Relaxed structures: Ga3N2As

In Ga3N2As, one Ga atom in 18 (site 3 of 6) was replaced by Si or Cd. All runs used one cell of 36 atoms, in which the atoms and the lattice relaxed.

Ga3N2As (P3m1), relaxed in HSE06:
{"group": "P3m1", "cell": {"a": 3.439, "c": 17.18}, "sites": [["As", "1a", 0, 0, 0.9752], ["As", "1c", "2/3", "1/3", 0.7681], ["Ga", "1a", 0, 0, 0.1888], ["Ga", "1a", 0, 0, 0.4793], ["Ga", "1a", 0, 0, 0.8359], ["Ga", "1c", "2/3", "1/3", 0.0434], ["Ga", "1c", "2/3", "1/3", 0.3343], ["Ga", "1c", "2/3", "1/3", 0.6243], ["N", "1a", 0, 0, 0.3024], ["N", "1a", 0, 0, 0.5935], ["N", "1c", "2/3", "1/3", 0.1565], ["N", "1c", "2/3", "1/3", 0.4481]]}

Si substituting for Ga (site 3 of 6) in Ga3N2As (P3m1), 1 in 18, relaxed in r2SCAN:
{"group": "P31m", "cell": {"a": 5.983, "c": 17.023}, "sites": [["As", "1a", 0, 0, 0.9777], ["As", "2b", "1/3", "2/3", 0.9738], ["As", "3c", 0, 0.3292, 0.7677], ["Ga", "1a", 0, 0, 0.1859], ["Ga", "1a", 0, 0, 0.8374], ["Ga", "2b", "1/3", "2/3", 0.1899], ["Ga", "2b", "1/3", "2/3", 0.4793], ["Ga", "2b", "1/3", "2/3", 0.8331], ["Ga", "3c", 0, 0.3254, 0.3342], ["Ga", "3c", 0, 0.3355, 0.6243], ["Ga", "3c", 0, 0.3374, 0.0426], ["N", "1a", 0, 0, 0.2999], ["N", "1a", 0, 0, 0.5861], ["N", "2b", "1/3", "2/3", 0.3065], ["N", "2b", "1/3", "2/3", 0.5933], ["N", "3c", 0, 0.2957, 0.4506], ["N", "3c", 0, 0.3359, 0.1572], ["Si", "1a", 0, 0, 0.4816]]}

Si substituting for Ga (site 3 of 6) in Ga3N2As (P3m1), 1 in 18, relaxed in PBEsol:
{"group": "P31m", "cell": {"a": 5.926, "c": 17.229}, "sites": [["As", "1a", 0, 0, 0.9784], ["As", "2b", "1/3", "2/3", 0.9733], ["As", "3c", 0, 0.3274, 0.7651], ["Ga", "1a", 0, 0, 0.1874], ["Ga", "1a", 0, 0, 0.8392], ["Ga", "2b", "1/3", "2/3", 0.1914], ["Ga", "2b", "1/3", "2/3", 0.4788], ["Ga", "2b", "1/3", "2/3", 0.8336], ["Ga", "3c", 0, 0.3262, 0.3345], ["Ga", "3c", 0, 0.3349, 0.6223], ["Ga", "3c", 0, 0.3386, 0.0457], ["N", "1a", 0, 0, 0.3004], ["N", "1a", 0, 0, 0.5842], ["N", "2b", "1/3", "2/3", 0.3068], ["N", "2b", "1/3", "2/3", 0.5919], ["N", "3c", 0, 0.2977, 0.4498], ["N", "3c", 0, 0.3362, 0.1587], ["Si", "1a", 0, 0, 0.4804]]}

Si substituting for Ga (site 3 of 6) in Ga3N2As (P3m1), 1 in 18, relaxed in HSE06:
{"group": "P31m", "cell": {"a": 5.979, "c": 17.042}, "sites": [["As", "1a", 0, 0, 0.9783], ["As", "2b", "1/3", "2/3", 0.9739], ["As", "3c", 0, 0.3287, 0.7672], ["Ga", "1a", 0, 0, 0.1862], ["Ga", "1a", 0, 0, 0.8377], ["Ga", "2b", "1/3", "2/3", 0.1901], ["Ga", "2b", "1/3", "2/3", 0.4791], ["Ga", "2b", "1/3", "2/3", 0.8329], ["Ga", "3c", 0, 0.3254, 0.3342], ["Ga", "3c", 0, 0.3354, 0.6238], ["Ga", "3c", 0, 0.3377, 0.0433], ["N", "1a", 0, 0, 0.3002], ["N", "1a", 0, 0, 0.5854], ["N", "2b", "1/3", "2/3", 0.3067], ["N", "2b", "1/3", "2/3", 0.5927], ["N", "3c", 0, 0.2963, 0.4504], ["N", "3c", 0, 0.3359, 0.1579], ["Si", "1a", 0, 0, 0.4812]]}

Cd substituting for Ga (site 3 of 6) in Ga3N2As (P3m1), 1 in 18, relaxed in r2SCAN:
{"group": "P31m", "cell": {"a": 5.961, "c": 17.372}, "sites": [["As", "1a", 0, 0, 0.9731], ["As", "2b", "1/3", "2/3", 0.9773], ["As", "3c", 0, 0.339, 0.7694], ["Cd", "1a", 0, 0, 0.4733], ["Ga", "1a", 0, 0, 0.1923], ["Ga", "1a", 0, 0, 0.8343], ["Ga", "2b", "1/3", "2/3", 0.1886], ["Ga", "2b", "1/3", "2/3", 0.4777], ["Ga", "2b", "1/3", "2/3", 0.8398], ["Ga", "3c", 0, 0.329, 0.0445], ["Ga", "3c", 0, 0.3319, 0.6222], ["Ga", "3c", 0, 0.3431, 0.3354], ["N", "1a", 0, 0, 0.3038], ["N", "1a", 0, 0, 0.6052], ["N", "2b", "1/3", "2/3", 0.2986], ["N", "2b", "1/3", "2/3", 0.5943], ["N", "3c", 0, 0.3311, 0.1551], ["N", "3c", 0, 0.3751, 0.4452]]}

Cd substituting for Ga (site 3 of 6) in Ga3N2As (P3m1), 1 in 18, relaxed in PBEsol:
{"group": "P31m", "cell": {"a": 5.934, "c": 17.436}, "sites": [["As", "1a", 0, 0, 0.972], ["As", "2b", "1/3", "2/3", 0.9776], ["As", "3c", 0, 0.3412, 0.7681], ["Cd", "1a", 0, 0, 0.474], ["Ga", "1a", 0, 0, 0.1927], ["Ga", "1a", 0, 0, 0.8335], ["Ga", "2b", "1/3", "2/3", 0.1891], ["Ga", "2b", "1/3", "2/3", 0.4773], ["Ga", "2b", "1/3", "2/3", 0.8407], ["Ga", "3c", 0, 0.3275, 0.0457], ["Ga", "3c", 0, 0.3324, 0.621], ["Ga", "3c", 0, 0.3417, 0.3355], ["N", "1a", 0, 0, 0.3039], ["N", "1a", 0, 0, 0.6051], ["N", "2b", "1/3", "2/3", 0.299], ["N", "2b", "1/3", "2/3", 0.5937], ["N", "3c", 0, 0.3309, 0.1558], ["N", "3c", 0, 0.3723, 0.4452]]}

Cd substituting for Ga (site 3 of 6) in Ga3N2As (P3m1), 1 in 18, relaxed in HSE06:
{"group": "P31m", "cell": {"a": 5.954, "c": 17.41}, "sites": [["As", "1a", 0, 0, 0.9731], ["As", "2b", "1/3", "2/3", 0.9777], ["As", "3c", 0, 0.3397, 0.7689], ["Cd", "1a", 0, 0, 0.4734], ["Ga", "1a", 0, 0, 0.1926], ["Ga", "1a", 0, 0, 0.8342], ["Ga", "2b", "1/3", "2/3", 0.189], ["Ga", "2b", "1/3", "2/3", 0.4773], ["Ga", "2b", "1/3", "2/3", 0.8402], ["Ga", "3c", 0, 0.3285, 0.0453], ["Ga", "3c", 0, 0.332, 0.6214], ["Ga", "3c", 0, 0.3427, 0.3354], ["N", "1a", 0, 0, 0.3037], ["N", "1a", 0, 0, 0.6047], ["N", "2b", "1/3", "2/3", 0.2987], ["N", "2b", "1/3", "2/3", 0.5938], ["N", "3c", 0, 0.3311, 0.1556], ["N", "3c", 0, 0.3738, 0.445]]}
